Relaxed structures: CoNiGeSi

Films of CoNiGeSi with (010) faces were cut to different thicknesses. Each has the bulk's composition, and bare surfaces. Indices refer to the conventional cell of the ordered crystal (Pmc21). The in-plane lattice was held at the bulk's, and all atoms relaxed.

The (010) surface of CoNiGeSi (Pmc21), 17.4 Å film, relaxed in PBEsol (Quantum ESPRESSO):
24
Lattice="5.2263 0 0 0 3.2376 0 0 0 29.7312" pbc="T T F"
Ni 2.882 0 6.767
Si 4.261 1.619 7.3
Ge 0.96 0 8.056
Co 2.551 1.619 8.749
Co 5.174 1.619 9.418
Ge 3.556 0 10.066
Si 1.605 1.619 10.938
Ni 0.013 0 11.644
Ni 2.622 0 12.297
Si 4.222 1.619 13.012
Ge 0.951 0 13.899
Co 2.562 1.619 14.525
Co 5.175 1.619 15.206
Ge 3.564 0 15.833
Si 1.609 1.619 16.719
Ni 0.009 0 17.435
Ni 2.626 0 18.087
Si 4.219 1.619 18.793
Ge 0.942 0 19.665
Co 2.56 1.619 20.314
Co 5.164 1.619 20.982
Ge 3.574 0 21.676
Si 1.648 1.619 22.432
Ni 0.268 0 22.964
